Relaxed structures: Ir4Pt6Ni2CuAu3

Hydrostatic pressure was applied to Ir4Pt6Ni2CuAu3. The atoms and the lattice relaxed at each pressure.

Ir4Pt6Ni2CuAu3 (P1), relaxed in r2SCAN (our DFT code):
16
Lattice="4.5302 1.3739 0.0323 0.0018 5.49 0.0023 2.792 -1.368 9.4549" pbc="T T T"
Ni 4.527 2.735 0.052
Ni 4.533 5.497 0.061
Ir 1.945 2.73 1.067
Ir 1.924 5.502 1.068
Pt 4.04 4.101 2.242
Pt 3.99 1.38 2.269
Cu 1.585 1.373 3.432
Au 1.572 4.119 3.467
Pt 3.618 0.028 4.714
Pt 3.689 2.745 4.669
Au 5.734 1.387 5.995
Au 5.761 4.113 5.978
Pt 3.318 1.38 7.277
Pt 3.319 4.121 7.26
Ir 5.383 0 8.465
Ir 5.39 2.754 8.475

Ir4Pt6Ni2CuAu3 (P1), relaxed in BEEF-vdW (VASP):
16
Lattice="4.5969 1.3928 0.035 0.0021 5.5647 0.0017 2.838 -1.3876 9.5941" pbc="T T T"
Ni 4.593 2.773 0.054
Ni 4.601 5.573 0.063
Ir 1.98 2.767 1.08
Ir 1.963 5.578 1.083
Pt 4.051 1.399 2.298
Pt 4.103 4.158 2.271
Cu 1.609 1.392 3.481
Au 1.597 4.176 3.515
Pt 3.747 2.781 4.739
Pt 3.675 0.027 4.786
Au 5.822 1.403 6.09
Au 5.849 4.168 6.071
Pt 3.367 1.397 7.39
Pt 3.371 4.175 7.372
Ir 5.46 -0.001 8.592
Ir 5.466 2.79 8.603

Ir4Pt6Ni2CuAu3 (P1), relaxed in HSE06 (our DFT code):
16
Lattice="4.5419 1.369 0.0165 0.0013 5.4721 0.0023 2.7668 -1.3636 9.3935" pbc="T T T"
Ni 4.54 2.728 0.033
Ni 4.544 5.477 0.041
Ir 1.908 2.724 1.037
Ir 1.88 5.483 1.031
Pt 3.96 1.373 2.234
Pt 4.008 4.088 2.21
Cu 1.558 1.368 3.419
Au 1.551 4.107 3.436
Pt 3.676 2.735 4.641
Pt 3.621 0.023 4.677
Au 5.748 1.382 5.946
Au 5.769 4.101 5.938
Pt 3.337 1.375 7.223
Pt 3.335 4.108 7.211
Ir 5.402 0 8.415
Ir 5.418 2.743 8.429

Ir4Pt6Ni2CuAu3 (P1), at 1.5 GPa, relaxed in r2SCAN (our DFT code):
16
Lattice="4.5237 1.3715 0.0315 0.0019 5.4804 0.0021 2.7867 -1.3659 9.4279" pbc="T T T"
Ni 4.521 2.731 0.051
Ni 4.527 5.487 0.06
Ir 1.942 2.725 1.066
Ir 1.921 5.493 1.067
Pt 4.034 4.094 2.235
Pt 3.984 1.377 2.262
Cu 1.581 1.371 3.425
Au 1.568 4.112 3.458
Pt 3.612 0.028 4.701
Pt 3.682 2.74 4.657
Au 5.726 1.384 5.975
Au 5.752 4.105 5.959
Pt 3.314 4.113 7.237
Pt 3.313 1.377 7.255
Ir 5.375 -0.001 8.438
Ir 5.382 2.749 8.449

Ir4Pt6Ni2CuAu3 (P1), at 1.5 GPa, relaxed in PBEsol (our DFT code):
16
Lattice="4.4943 1.3653 0.0351 0.0021 5.4548 0.0017 2.7765 -1.36 9.3766" pbc="T T T"
Ni 4.493 2.718 0.053
Ni 4.498 5.463 0.061
Ir 1.953 2.713 1.073
Ir 1.935 5.467 1.076
Pt 4.023 4.076 2.232
Pt 3.976 1.371 2.259
Cu 1.579 1.365 3.416
Au 1.567 4.092 3.445
Pt 3.66 2.726 4.638
Pt 3.594 0.025 4.678
Au 5.688 1.377 5.942
Au 5.712 4.086 5.926
Pt 3.282 1.37 7.206
Pt 3.283 4.094 7.189
Ir 5.326 -0.001 8.38
Ir 5.331 2.736 8.39

Ir4Pt6Ni2CuAu3 (P1), at 1.5 GPa, relaxed in BEEF-vdW (VASP):
16
Lattice="4.5876 1.3899 0.0341 0.0022 5.5526 0.0015 2.8308 -1.3848 9.5637" pbc="T T T"
Ni 4.585 2.767 0.052
Ni 4.592 5.561 0.062
Ir 1.976 2.761 1.079
Ir 1.959 5.567 1.082
Pt 4.043 1.397 2.291
Pt 4.094 4.149 2.264
Cu 1.605 1.389 3.474
Au 1.593 4.167 3.505
Pt 3.738 2.775 4.724
Pt 3.666 0.027 4.771
Au 5.837 4.159 6.049
Au 5.809 1.4 6.068
Pt 3.362 4.166 7.346
Pt 3.359 1.394 7.364
Ir 5.448 -0.002 8.562
Ir 5.454 2.784 8.573

Ir4Pt6Ni2CuAu3 (P1), at 1.5 GPa, relaxed in HSE06 (our DFT code):
16
Lattice="4.5343 1.3667 0.0158 0.0013 5.4629 0.0022 2.7611 -1.3616 9.3681" pbc="T T T"
Ni 4.533 2.724 0.032
Ni 4.537 5.468 0.04
Ir 1.906 2.719 1.036
Ir 1.877 5.474 1.03
Pt 3.954 1.371 2.228
Pt 4.001 4.082 2.204
Cu 1.555 1.365 3.412
Au 1.547 4.1 3.428
Pt 3.669 2.73 4.628
Pt 3.614 0.023 4.664
Au 5.737 1.38 5.928
Au 5.758 4.094 5.92
Pt 3.33 1.373 7.202
Pt 3.328 4.101 7.19
Ir 5.392 0 8.39
Ir 5.408 2.738 8.404

Ir4Pt6Ni2CuAu3 (P1), at 3 GPa, relaxed in r2SCAN (our DFT code):
16
Lattice="4.5167 1.3693 0.0308 0.002 5.471 0.0019 2.7811 -1.3637 9.4035" pbc="T T T"
Ni 4.514 2.726 0.05
Ni 4.521 5.478 0.059
Ir 1.939 2.72 1.064
Ir 1.918 5.484 1.066
Pt 4.027 4.088 2.23
Pt 3.978 1.375 2.257
Cu 1.578 1.368 3.418
Au 1.565 4.105 3.45
Pt 3.676 2.735 4.645
Pt 3.606 0.027 4.689
Au 5.743 4.098 5.941
Au 5.716 1.382 5.958
Pt 3.307 1.375 7.234
Pt 3.308 4.106 7.217
Ir 5.366 -0.001 8.414
Ir 5.373 2.744 8.425

Ir4Pt6Ni2CuAu3 (P1), at 3 GPa, relaxed in PBEsol (our DFT code):
16
Lattice="4.4875 1.3631 0.0344 0.0022 5.4459 0.0016 2.7711 -1.358 9.3546" pbc="T T T"
Ni 4.486 2.714 0.052
Ni 4.492 5.454 0.06
Ir 1.95 2.709 1.072
Ir 1.931 5.459 1.075
Pt 4.017 4.07 2.227
Pt 3.97 1.369 2.253
Cu 1.575 1.362 3.41
Au 1.564 4.085 3.437
Pt 3.654 2.721 4.627
Pt 3.588 0.025 4.667
Au 5.678 1.374 5.927
Au 5.703 4.079 5.91
Pt 3.276 1.368 7.188
Pt 3.277 4.087 7.171
Ir 5.317 -0.001 8.359
Ir 5.323 2.731 8.368

Ir4Pt6Ni2CuAu3 (P1), at 3 GPa, relaxed in BEEF-vdW (VASP):
16
Lattice="4.5786 1.3871 0.0333 0.0023 5.5411 0.0013 2.8238 -1.3821 9.5347" pbc="T T T"
Ni 4.576 2.761 0.051
Ni 4.584 5.55 0.06
Ir 1.972 2.755 1.077
Ir 1.955 5.555 1.08
Pt 4.036 1.394 2.285
Pt 4.086 4.141 2.258
Cu 1.601 1.387 3.466
Au 1.589 4.158 3.496
Pt 3.729 2.769 4.711
Pt 3.658 0.026 4.756
Au 5.797 1.397 6.047
Au 5.824 4.15 6.028
Pt 3.352 1.391 7.339
Pt 3.355 4.157 7.321
Ir 5.436 -0.002 8.533
Ir 5.442 2.778 8.544

Ir4Pt6Ni2CuAu3 (P1), at 3 GPa, relaxed in HSE06 (our DFT code):
16
Lattice="4.5266 1.3644 0.0152 0.0014 5.4536 0.002 2.7554 -1.3595 9.3448" pbc="T T T"
Ni 4.525 2.719 0.031
Ni 4.53 5.459 0.039
Ir 1.903 2.715 1.035
Ir 1.875 5.465 1.03
Pt 3.948 1.369 2.223
Pt 3.995 4.075 2.199
Cu 1.552 1.363 3.405
Au 1.544 4.093 3.421
Pt 3.662 2.725 4.617
Pt 3.607 0.023 4.652
Au 5.727 1.377 5.911
Au 5.748 4.086 5.903
Pt 3.323 1.37 7.183
Pt 3.321 4.093 7.17
Ir 5.382 0 8.366
Ir 5.397 2.734 8.381

Ir4Pt6Ni2CuAu3 (P1), at 6 GPa, relaxed in r2SCAN (our DFT code):
16
Lattice="4.5031 1.3649 0.0294 0.0021 5.4532 0.0017 2.7702 -1.3596 9.3579" pbc="T T T"
Ni 4.501 2.718 0.047
Ni 4.508 5.461 0.056
Ir 1.933 2.711 1.062
Ir 1.912 5.467 1.064
Pt 3.966 1.371 2.246
Pt 4.015 4.074 2.219
Cu 1.571 1.364 3.406
Au 1.559 4.091 3.436
Pt 3.662 2.726 4.624
Pt 3.593 0.027 4.666
Au 5.697 1.377 5.925
Au 5.724 4.084 5.908
Pt 3.295 1.37 7.196
Pt 3.296 4.092 7.178
Ir 5.348 -0.001 8.369
Ir 5.355 2.735 8.38

Ir4Pt6Ni2CuAu3 (P1), at 6 GPa, relaxed in PBEsol (our DFT code):
16
Lattice="4.4744 1.359 0.0331 0.0023 5.4289 0.0014 2.7606 -1.354 9.3129" pbc="T T T"
Ni 4.474 2.705 0.05
Ni 4.48 5.437 0.058
Ir 1.943 2.7 1.069
Ir 1.925 5.442 1.073
Pt 3.958 1.365 2.243
Pt 4.005 4.057 2.217
Cu 1.569 1.358 3.398
Au 1.558 4.072 3.424
Pt 3.576 0.025 4.646
Pt 3.641 2.712 4.607
Au 5.66 1.37 5.897
Au 5.685 4.066 5.88
Pt 3.266 4.074 7.136
Pt 3.265 1.364 7.154
Ir 5.301 -0.001 8.318
Ir 5.306 2.722 8.328

Ir4Pt6Ni2CuAu3 (P1), at 6 GPa, relaxed in BEEF-vdW (VASP):
16
Lattice="4.5613 1.3817 0.0318 0.0025 5.5193 0.0011 2.8104 -1.377 9.4806" pbc="T T T"
Ni 4.559 2.75 0.048
Ni 4.567 5.528 0.058
Ir 1.964 2.744 1.075
Ir 1.947 5.534 1.078
Pt 4.071 4.125 2.246
Pt 4.021 1.389 2.273
Cu 1.593 1.381 3.451
Au 1.581 4.141 3.478
Pt 3.643 0.026 4.729
Pt 3.712 2.758 4.685
Au 5.773 1.392 6.009
Au 5.8 4.133 5.989
Pt 3.337 1.385 7.294
Pt 3.34 4.14 7.275
Ir 5.414 -0.002 8.48
Ir 5.42 2.767 8.491

Ir4Pt6Ni2CuAu3 (P1), at 6 GPa, relaxed in HSE06 (our DFT code):
16
Lattice="4.5119 1.3601 0.0141 0.0015 5.436 0.0017 2.7445 -1.3556 9.3008" pbc="T T T"
Ni 4.511 2.71 0.029
Ni 4.516 5.442 0.037
Ir 1.898 2.706 1.033
Ir 1.87 5.448 1.029
Pt 3.936 1.365 2.213
Pt 3.983 4.062 2.189
Cu 1.546 1.359 3.392
Au 1.538 4.079 3.407
Pt 3.593 0.022 4.63
Pt 3.648 2.716 4.595
Au 5.706 1.373 5.88
Au 5.727 4.072 5.871
Pt 3.31 1.366 7.147
Pt 3.308 4.079 7.134
Ir 5.363 -0.001 8.323
Ir 5.377 2.725 8.337
